Relaxed structures: Ta2TiC3

In Ta2TiC3, every Ti atom was replaced by Zr, Nb or Hf. Each began in the structure of Ta2TiC3, and the atoms and the lattice relaxed within its symmetry.

Ta2TiC3 (Immm), relaxed in rev-vdW-DF2 (VASP):
{"group": "Immm", "cell": {"a": 3.13, "b": 4.417, "c": 9.378}, "sites": [["C", "2d", 0, 0.5, 0], ["C", "4j", 0, 0.5, 0.336], ["Ta", "4i", 0, 0, 0.3349], ["Ti", "2a", 0, 0, 0]]}

Ta2TiC3 (Immm), relaxed in SG4 (VASP):
{"group": "Immm", "cell": {"a": 3.112, "b": 4.393, "c": 9.322}, "sites": [["C", "2d", 0, 0.5, 0], ["C", "4j", 0, 0.5, 0.336], ["Ta", "4i", 0, 0, 0.3347], ["Ti", "2a", 0, 0, 0]]}

Ta2ZrC3 (Immm), relaxed in SG4 (VASP):
{"group": "Immm", "cell": {"a": 3.186, "b": 4.506, "c": 9.567}, "sites": [["C", "2d", 0, 0.5, 0], ["C", "4j", 0, 0.5, 0.3278], ["Ta", "4i", 0, 0, 0.3345], ["Zr", "2a", 0, 0, 0]]}

Ta2NbC3 (Immm), relaxed in SG4 (VASP):
{"group": "Immm", "cell": {"a": 3.139, "b": 4.443, "c": 9.425}, "sites": [["C", "2d", 0, 0.5, 0], ["C", "4j", 0, 0.5, 0.3314], ["Nb", "2a", 0, 0, 0], ["Ta", "4i", 0, 0, 0.3346]]}

Ta2HfC3 (Immm), relaxed in rev-vdW-DF2 (VASP):
{"group": "Immm", "cell": {"a": 3.193, "b": 4.51, "c": 9.575}, "sites": [["C", "2d", 0, 0.5, 0], ["C", "4j", 0, 0.5, 0.3302], ["Hf", "2a", 0, 0, 0], ["Ta", "4i", 0, 0, 0.3348]]}

Ta2HfC3 (Immm), relaxed in SG4 (VASP):
{"group": "Immm", "cell": {"a": 3.175, "b": 4.485, "c": 9.521}, "sites": [["C", "2d", 0, 0.5, 0], ["C", "4j", 0, 0.5, 0.3301], ["Hf", "2a", 0, 0, 0], ["Ta", "4i", 0, 0, 0.3348]]}

Ta2HfC3 (Immm), held on the lattice of Ta2TiC3, relaxed in r2SCAN (our DFT code):
{"group": "Immm", "cell": {"a": 3.13, "b": 4.416, "c": 9.381}, "sites": [["C", "2d", 0, 0.5, 0], ["C", "4j", 0, 0.5, 0.3302], ["Hf", "2a", 0, 0, 0], ["Ta", "4i", 0, 0, 0.3348]]}

Ta2HfC3 (Immm), held on the lattice of Ta2TiC3, relaxed in PBEsol (our DFT code):
{"group": "Immm", "cell": {"a": 3.111, "b": 4.392, "c": 9.322}, "sites": [["C", "2d", 0, 0.5, 0], ["C", "4j", 0, 0.5, 0.3302], ["Hf", "2a", 0, 0, 0], ["Ta", "4i", 0, 0, 0.3346]]}

Ta2HfC3 (Immm), held on the lattice of Ta2TiC3, relaxed in SG4 (VASP):
{"group": "Immm", "cell": {"a": 3.112, "b": 4.392, "c": 9.323}, "sites": [["C", "2d", 0, 0.5, 0], ["C", "4j", 0, 0.5, 0.3304], ["Hf", "2a", 0, 0, 0], ["Ta", "4i", 0, 0, 0.3347]]}
